Relaxed structures: Cu4InSb

One point defect at a time was put into Cu4InSb: In-on-Cu antisite; Sb-on-Cu antisite; Cu-on-In antisite. The perfect cell has 24 atoms. Its lattice was held, and the atoms relaxed.

Cu4InSb (F-43m), relaxed in r2SCAN+rVV10+SOC (our DFT code):
{"group": "F-43m", "cell": {"a": 7.129}, "sites": [["Cu", "16e", 0.1253, 0.1253, 0.6253], ["In", "4a", 0, 0, 0], ["Sb", "4c", 0.25, 0.25, 0.25]]}

Cu4InSb (F-43m), relaxed in mBEEF (VASP):
{"group": "F-43m", "cell": {"a": 7.13}, "sites": [["Cu", "16e", 0.1255, 0.1255, 0.6255], ["In", "4a", 0, 0, 0], ["Sb", "4c", 0.25, 0.25, 0.25]]}

Cu4InSb (F-43m), relaxed in LDA (SIESTA):
{"group": "F-43m", "cell": {"a": 7.062}, "sites": [["Cu", "16e", 0.1252, 0.1252, 0.6252], ["In", "4a", 0, 0, 0], ["Sb", "4c", 0.25, 0.25, 0.25]]}

A neutral In-on-Cu antisite in Cu4InSb (F-43m), 24-atom cell, relaxed in r2SCAN (our DFT code):
{"group": "R3m", "cell": {"a": 10.137, "c": 12.415}, "sites": [["Cu", "9b", 0.084, 0.168, 0.7982], ["Cu", "9b", 0.1667, 0.3335, 0.9583], ["Cu", "9b", 0.1687, 0.0843, 0.4513], ["Cu", "18c", 0.0002, 0.2519, 0.1247], ["In", "3a", 0, 0, 0.0096], ["In", "3a", 0, 0, 0.6241], ["In", "9b", 0.0107, 0.5054, 0.9987], ["Sb", "3a", 0, 0, 0.2466], ["Sb", "9b", 0.1778, 0.3556, 0.5839]]}

A neutral In-on-Cu antisite in Cu4InSb (F-43m), 24-atom cell, relaxed in PBEsol (our DFT code):
{"group": "R3m", "cell": {"a": 10.084, "c": 12.35}, "sites": [["Cu", "9b", 0.0841, 0.1681, 0.7983], ["Cu", "9b", 0.1668, 0.3335, 0.9584], ["Cu", "9b", 0.1686, 0.0843, 0.4517], ["Cu", "18c", 0.0001, 0.2516, 0.1247], ["In", "3a", 0, 0, 0.0083], ["In", "3a", 0, 0, 0.6245], ["In", "9b", 0.0107, 0.5054, 0.999], ["Sb", "3a", 0, 0, 0.2464], ["Sb", "9b", 0.1763, 0.3525, 0.5836]]}

A neutral In-on-Cu antisite in Cu4InSb (F-43m), 24-atom cell, relaxed in r2SCAN+rVV10+SOC (our DFT code):
{"group": "R3m", "cell": {"a": 10.082, "c": 12.348}, "sites": [["Cu", "9b", 0.0001, 0.5001, 0.625], ["Cu", "9b", 0.084, 0.1681, 0.7979], ["Cu", "9b", 0.1687, 0.0843, 0.4513], ["Cu", "18c", 0.0003, 0.2518, 0.1248], ["In", "3a", 0, 0, 0.0092], ["In", "3a", 0, 0, 0.624], ["In", "9b", 0.0104, 0.5052, 0.9989], ["Sb", "3a", 0, 0, 0.2466], ["Sb", "9b", 0.1774, 0.3548, 0.5839]]}

A neutral In-on-Cu antisite in Cu4InSb (F-43m), 24-atom cell, relaxed in LDA (SIESTA):
{"group": "R3m", "cell": {"a": 9.987, "c": 12.232}, "sites": [["Cu", "9b", 0.0005, 0.5003, 0.6252], ["Cu", "9b", 0.0846, 0.1691, 0.7979], ["Cu", "9b", 0.1694, 0.0847, 0.451], ["Cu", "18c", 0.0003, 0.2517, 0.1252], ["In", "3a", 0, 0, 0.0072], ["In", "3a", 0, 0, 0.6241], ["In", "9b", 0.0096, 0.5048, 0.9993], ["Sb", "3a", 0, 0, 0.2463], ["Sb", "9b", 0.1756, 0.3512, 0.5837]]}

A neutral Sb-on-Cu antisite in Cu4InSb (F-43m), 24-atom cell, relaxed in r2SCAN (our DFT code):
{"group": "R3m", "cell": {"a": 10.137, "c": 12.415}, "sites": [["Cu", "9b", 0.0841, 0.1682, 0.8022], ["Cu", "9b", 0.1696, 0.3392, 0.9584], ["Cu", "9b", 0.1698, 0.0849, 0.4537], ["Cu", "18c", 0.0811, 0.414, 0.7897], ["In", "3a", 0, 0, 0.0104], ["In", "9b", 0.0137, 0.5068, 0.9968], ["Sb", "3a", 0, 0, 0.2443], ["Sb", "3a", 0, 0, 0.6284], ["Sb", "9b", 0.1802, 0.3603, 0.5818]]}

A neutral Sb-on-Cu antisite in Cu4InSb (F-43m), 24-atom cell, relaxed in PBEsol (our DFT code):
{"group": "R3m", "cell": {"a": 10.084, "c": 12.35}, "sites": [["Cu", "9b", 0.0842, 0.1683, 0.8022], ["Cu", "9b", 0.1695, 0.0848, 0.4538], ["Cu", "9b", 0.1697, 0.3394, 0.958], ["Cu", "18c", 0.0813, 0.414, 0.7893], ["In", "3a", 0, 0, 0.0095], ["In", "9b", 0.0141, 0.507, 0.9975], ["Sb", "3a", 0, 0, 0.2451], ["Sb", "3a", 0, 0, 0.6283], ["Sb", "9b", 0.1781, 0.3562, 0.5822]]}

A neutral Sb-on-Cu antisite in Cu4InSb (F-43m), 24-atom cell, relaxed in r2SCAN+rVV10+SOC (our DFT code):
{"group": "R3m", "cell": {"a": 10.082, "c": 12.348}, "sites": [["Cu", "9b", 0.0841, 0.1683, 0.8018], ["Cu", "9b", 0.1696, 0.0848, 0.4538], ["Cu", "9b", 0.1697, 0.3394, 0.9583], ["Cu", "18c", 0.0812, 0.4141, 0.7896], ["In", "3a", 0, 0, 0.0101], ["In", "9b", 0.0138, 0.5069, 0.9972], ["Sb", "3a", 0, 0, 0.2443], ["Sb", "3a", 0, 0, 0.6283], ["Sb", "9b", 0.1797, 0.3594, 0.5821]]}

A neutral Sb-on-Cu antisite in Cu4InSb (F-43m), 24-atom cell, relaxed in LDA (SIESTA):
{"group": "R3m", "cell": {"a": 9.987, "c": 12.232}, "sites": [["Cu", "9b", 0.0849, 0.1698, 0.8012], ["Cu", "9b", 0.1683, 0.3367, 0.9584], ["Cu", "9b", 0.1704, 0.0852, 0.4518], ["Cu", "18c", 0.0813, 0.4145, 0.7906], ["In", "3a", 0, 0, 0.0083], ["In", "9b", 0.013, 0.5065, 0.998], ["Sb", "3a", 0, 0, 0.2446], ["Sb", "3a", 0, 0, 0.6272], ["Sb", "9b", 0.1776, 0.3552, 0.5826]]}

A neutral Cu-on-In antisite in Cu4InSb (F-43m), 24-atom cell, relaxed in r2SCAN (our DFT code):
{"group": "P-43m", "cell": {"a": 7.168}, "sites": [["Cu", "1a", 0, 0, 0], ["Cu", "4e", 0.3762, 0.3762, 0.6238], ["Cu", "12i", 0.1262, 0.1262, 0.6257], ["In", "3c", 0, 0.5, 0.5], ["Sb", "4e", 0.2232, 0.2232, 0.2232]]}

A neutral Cu-on-In antisite in Cu4InSb (F-43m), 24-atom cell, relaxed in PBEsol (our DFT code):
{"group": "P-43m", "cell": {"a": 7.13}, "sites": [["Cu", "1a", 0, 0, 0], ["Cu", "4e", 0.3756, 0.3756, 0.6244], ["Cu", "12i", 0.1255, 0.1255, 0.6262], ["In", "3c", 0, 0.5, 0.5], ["Sb", "4e", 0.2263, 0.2263, 0.2263]]}

A neutral Cu-on-In antisite in Cu4InSb (F-43m), 24-atom cell, relaxed in r2SCAN+rVV10+SOC (our DFT code):
{"group": "P-43m", "cell": {"a": 7.129}, "sites": [["Cu", "1a", 0, 0, 0], ["Cu", "4e", 0.3763, 0.3763, 0.6237], ["Cu", "12i", 0.1263, 0.1263, 0.6254], ["In", "3c", 0, 0.5, 0.5], ["Sb", "4e", 0.224, 0.224, 0.224]]}

A neutral Cu-on-In antisite in Cu4InSb (F-43m), 24-atom cell, relaxed in mBEEF (VASP):
{"group": "P-43m", "cell": {"a": 7.13}, "sites": [["Cu", "1a", 0, 0, 0], ["Cu", "4e", 0.3782, 0.3782, 0.6218], ["Cu", "12i", 0.1273, 0.1273, 0.6264], ["In", "3c", 0, 0.5, 0.5], ["Sb", "4e", 0.2236, 0.2236, 0.2236]]}

A neutral Cu-on-In antisite in Cu4InSb (F-43m), 24-atom cell, relaxed in LDA (SIESTA):
{"group": "P-43m", "cell": {"a": 7.062}, "sites": [["Cu", "1a", 0, 0, 0], ["Cu", "4e", 0.3754, 0.3754, 0.6246], ["Cu", "12i", 0.1252, 0.1252, 0.6271], ["In", "3c", 0, 0.5, 0.5], ["Sb", "4e", 0.2301, 0.2301, 0.2301]]}
